Relaxed structures: KH4MnO2Cl3

One point defect at a time was put into KH4MnO2Cl3: K vacancy; O interstitial; He interstitial. The perfect cell has 44 atoms. Its lattice was held, and the atoms relaxed.

KH4MnO2Cl3 (P-1), spin-polarized, relaxed in r2SCAN:
{"group": "P-1", "cell": {"a": 6.392, "b": 6.898, "c": 9.26, "alpha": 69.24, "beta": 89.08, "gamma": 67.88}, "sites": [["Cl", "2i", 0.0015, 0.6529, 0.1665], ["Cl", "2i", 0.2435, 0.7007, 0.498], ["Cl", "2i", 0.439, 0.7998, 0.8119], ["H", "2i", 0.1076, 0.263, 0.4921], ["H", "2i", 0.3471, 0.0921, 0.5798], ["H", "2i", 0.3718, 0.2812, 0.8123], ["H", "2i", 0.4556, 0.7497, 0.0583], ["K", "2i", 0.0847, 0.1375, 0.1965], ["Mn", "2i", 0.3814, 0.4646, 0.3252], ["O", "2i", 0.269, 0.212, 0.4798], ["O", "2i", 0.472, 0.7348, 0.1671]]}

A neutral K vacancy in KH4MnO2Cl3 (P-1), 44-atom cell, spin-polarized, relaxed in r2SCAN:
43
Lattice="-3.786 6.3961 0.0308 -2.4267 -2.9314 8.5766 8.998 6.3781 -0.0065" pbc="T T T"
H 4.947 4.962 0.546
H -1.42 4.891 0.556
Cl 1.875 4.988 1.496
O -1.315 5.083 1.505
O 5.001 5.265 1.473
Cl 4.372 11.07 1.527
Cl 0.385 8.411 1.618
H -0.361 4.994 1.68
H 5.951 5.239 1.688
K 3.506 7.912 1.692
Cl 6.623 8.338 1.679
Mn -2.685 4.098 2.815
Mn 3.674 4.066 2.77
H 0.141 7.18 3.568
H 6.663 7.237 3.569
H 1.382 3.223 4.05
O 2.344 3.113 4.131
O 4.929 9.466 4.175
H -1.235 0.06 4.323
Cl 5.595 3.64 4.317
Cl -2.839 6.183 4.25
Cl 3.551 6.215 4.323
H 1.279 6.407 4.295
H 4.044 9.851 4.286
O -2.148 0.389 4.414
Cl -0.792 3.615 4.367
O 0.389 6.774 4.42
H -3.864 2.654 5.031
H 2.503 2.685 4.99
Mn -0.95 5.76 5.792
Mn 5.489 5.755 5.753
Cl -3.913 1.509 6.943
Cl 2.455 1.532 6.933
Cl -1.638 -1.333 7.015
K -0.74 1.85 6.96
H -3.179 4.645 6.971
H 3.256 4.664 6.98
K 1.886 8.363 6.991
Cl 0.983 5.122 7.11
O -2.225 4.649 7.171
O 4.213 4.637 7.161
H -2.169 4.937 8.107
H 4.305 4.933 8.09

A neutral K vacancy in KH4MnO2Cl3 (P-1), 44-atom cell, spin-polarized, relaxed in PBEsol:
43
Lattice="-3.7191 6.3948 0.0309 -2.3884 -2.9329 8.4583 8.875 6.3981 0.0047" pbc="T T T"
H -1.432 4.779 0.521
H 4.831 4.855 0.5
O -1.318 4.915 1.498
Cl 1.818 4.908 1.506
O 4.925 5.081 1.466
Cl 4.281 10.992 1.513
Cl 0.357 8.303 1.622
H -0.346 4.822 1.673
H 5.9 4.989 1.653
K 3.455 7.847 1.65
Cl 6.526 8.223 1.663
Mn 3.636 4.007 2.739
Mn -2.639 4.012 2.788
H 0.178 7.149 3.484
H 6.575 7.185 3.478
H 1.36 3.311 4.011
O 2.338 3.149 4.074
O 4.909 9.519 4.127
Cl 5.563 3.645 4.248
Cl -2.808 6.217 4.203
H 3.984 9.872 4.174
H -1.175 0.04 4.307
Cl -0.726 3.617 4.312
Cl 3.49 6.251 4.285
H 1.323 6.419 4.31
O -2.114 0.361 4.359
O 0.397 6.765 4.375
H -3.776 2.713 5.009
H 2.502 2.738 4.961
Mn -0.934 5.813 5.68
Mn 5.43 5.834 5.678
Cl -3.834 1.627 6.847
Cl 2.44 1.632 6.835
Cl -1.589 -1.249 6.94
K -0.719 1.902 6.873
H -3.158 4.859 6.869
H 3.194 4.899 6.877
K 1.877 8.461 6.929
Cl 0.996 5.223 7.004
O -2.181 4.815 7.055
O 4.168 4.817 7.053
H -2.095 5.048 8.024
H 4.276 5.039 8.021

A neutral O interstitial in KH4MnO2Cl3 (P-1), 44-atom cell, spin-polarized, relaxed in r2SCAN:
45
Lattice="-3.786 6.3961 0.0308 -2.4267 -2.9314 8.5766 8.998 6.3781 -0.0065" pbc="T T T"
H 4.559 5.085 0.449
H -1.483 4.966 0.574
O 3.452 10.625 0.923
H 5.883 4.827 1.201
O 4.933 5.202 1.338
Cl 1.757 4.805 1.461
O -1.386 5.259 1.503
H -0.418 5.284 1.645
Cl 0.347 8.302 1.633
Cl 6.69 8.393 1.602
K 0.986 1.724 1.73
K 3.508 7.983 1.68
Cl 4.44 11.537 1.892
Mn 3.803 4.123 2.766
Mn -2.504 4.041 2.946
H 0.274 7.234 3.611
H 6.586 7.203 3.64
O 2.443 3.053 4.089
H 1.575 3.468 4.239
O 5.048 9.419 4.225
Cl 5.773 3.644 4.314
Cl -2.863 6.218 4.258
Cl 3.532 6.218 4.274
H 4.149 9.791 4.311
H -1.278 0.097 4.403
Cl -0.58 3.616 4.376
H 1.377 6.461 4.377
O -2.162 0.488 4.526
O 0.47 6.809 4.468
H 2.634 2.582 4.924
H -3.798 2.561 5.068
Mn 5.478 5.731 5.811
Mn -0.884 5.78 5.826
Cl 2.379 1.542 6.854
K -0.796 1.92 6.946
Cl -3.99 1.504 7.038
H -3.133 4.639 6.98
H 3.26 4.561 6.958
K 1.797 8.278 6.999
Cl 1.055 5.061 7.145
Cl -1.55 -1.266 7.19
O 4.218 4.546 7.152
O -2.171 4.591 7.15
H -2.082 4.86 8.089
H 4.277 4.854 8.079

A neutral O interstitial in KH4MnO2Cl3 (P-1), 44-atom cell, spin-polarized, relaxed in PBEsol:
45
Lattice="-3.7191 6.3948 0.0309 -2.3884 -2.9329 8.4583 8.875 6.3981 0.0047" pbc="T T T"
H 4.503 5.019 0.387
H -1.472 4.896 0.517
O 3.436 10.657 0.928
H 5.856 4.789 1.175
O 4.858 5.155 1.297
Cl 1.71 4.738 1.427
O -1.342 5.176 1.464
H -0.353 5.142 1.588
Cl 0.415 8.279 1.646
Cl 6.668 8.356 1.644
K 1.047 1.656 1.697
K 3.529 7.988 1.668
Cl 4.407 11.532 1.951
Mn 3.754 4.119 2.718
Mn -2.442 4.001 2.916
H 0.316 7.254 3.546
H 6.547 7.261 3.6
O 2.392 3.051 3.996
H 1.505 3.475 4.118
Cl -2.83 6.186 4.188
Cl 3.474 6.198 4.204
O 4.973 9.419 4.168
H 4.065 9.816 4.237
Cl 5.707 3.7 4.272
H -1.206 0.096 4.378
Cl -0.55 3.669 4.355
H 1.415 6.467 4.353
O 0.495 6.834 4.429
O -2.103 0.506 4.491
H 2.558 2.591 4.862
H -3.772 2.544 5.025
Mn 5.405 5.763 5.732
Mn -0.86 5.818 5.753
Cl 2.294 1.582 6.715
K -0.845 1.942 6.844
Cl -3.978 1.512 6.912
H 3.178 4.698 6.91
H -3.113 4.758 6.923
K 1.725 8.329 6.879
Cl -1.512 -1.228 7.085
O 4.154 4.625 7.087
O -2.135 4.669 7.082
Cl 1.07 5.138 7.057
H -2.023 4.92 8.04
H 4.248 4.919 8.032

A neutral He interstitial in KH4MnO2Cl3 (P-1), 44-atom cell, spin-polarized, relaxed in r2SCAN:
45
Lattice="-3.786 6.3961 0.0308 -2.4267 -2.9314 8.5766 8.998 6.3781 -0.0065" pbc="T T T"
H 4.853 4.928 0.531
H -1.503 4.971 0.501
O -1.471 5.249 1.441
Cl 1.767 4.841 1.505
O 4.965 5.237 1.453
Cl 4.186 10.814 1.499
H 5.927 5.145 1.615
Cl 6.786 8.271 1.595
K 0.978 1.746 1.717
H -0.522 5.249 1.662
K 3.531 7.777 1.656
Cl 0.358 8.352 1.658
Mn -2.736 4.06 2.781
Mn 3.738 4.101 2.859
H 6.606 7.234 3.554
H 0.242 7.251 3.608
O 2.347 3.034 4.146
Cl -2.919 6.212 4.201
O 4.98 9.374 4.152
H 4.067 9.709 4.225
H 1.461 3.424 4.265
Cl -0.705 3.64 4.274
Cl 3.485 6.197 4.331
H 1.323 6.421 4.341
H -1.283 0.131 4.366
O -2.198 0.46 4.43
Cl 5.707 3.627 4.396
O 0.435 6.807 4.456
H -3.82 2.594 5.025
H 2.54 2.586 4.992
Mn -0.953 5.741 5.745
Mn 5.52 5.784 5.813
Cl 2.422 1.493 6.943
K 1.796 8.109 6.893
Cl -3.999 1.571 6.991
K -0.749 2.085 6.956
H 3.335 4.556 6.951
H -3.153 4.711 6.986
Cl -1.414 -0.936 7.112
O -2.192 4.615 7.15
Cl 1.018 5.007 7.102
O 4.286 4.565 7.164
H 4.323 4.849 8.102
H -2.08 4.924 8.071
He -5.942 3.333 8.592

A neutral He interstitial in KH4MnO2Cl3 (P-1), 44-atom cell, spin-polarized, relaxed in PBEsol:
45
Lattice="-3.7191 6.3948 0.0309 -2.3884 -2.9329 8.4583 8.875 6.3981 0.0047" pbc="T T T"
H -1.482 4.912 0.442
H 4.775 4.888 0.471
O -1.417 5.175 1.401
O 4.913 5.184 1.41
Cl 1.738 4.8 1.487
Cl 4.152 10.78 1.452
H 5.889 5.043 1.561
H -0.447 5.126 1.605
K 3.563 7.756 1.648
Cl 6.744 8.264 1.619
K 1.026 1.713 1.717
Cl 0.418 8.339 1.677
Mn -2.682 4.035 2.739
Mn 3.693 4.092 2.828
H 0.288 7.27 3.548
H 6.565 7.267 3.507
O 2.303 3.028 4.08
Cl -2.88 6.163 4.135
O 4.902 9.369 4.077
H 3.979 9.73 4.142
H 1.401 3.431 4.18
Cl -0.67 3.679 4.236
H -1.205 0.125 4.341
Cl 3.436 6.172 4.264
H 1.367 6.428 4.322
O -2.132 0.477 4.396
Cl 5.657 3.689 4.351
O 0.464 6.829 4.42
H -3.79 2.572 4.962
H 2.476 2.583 4.951
Mn -0.924 5.765 5.672
Mn 5.455 5.823 5.745
Cl 2.342 1.519 6.82
K 1.73 8.161 6.786
Cl -3.972 1.59 6.858
K -0.799 2.133 6.867
H 3.239 4.703 6.89
H -3.131 4.834 6.935
Cl -1.391 -0.885 7.049
Cl 1.031 5.061 7.017
O -2.156 4.685 7.088
O 4.21 4.654 7.088
H 4.279 4.919 8.047
H -2.019 4.982 8.027
He -5.887 3.362 8.471
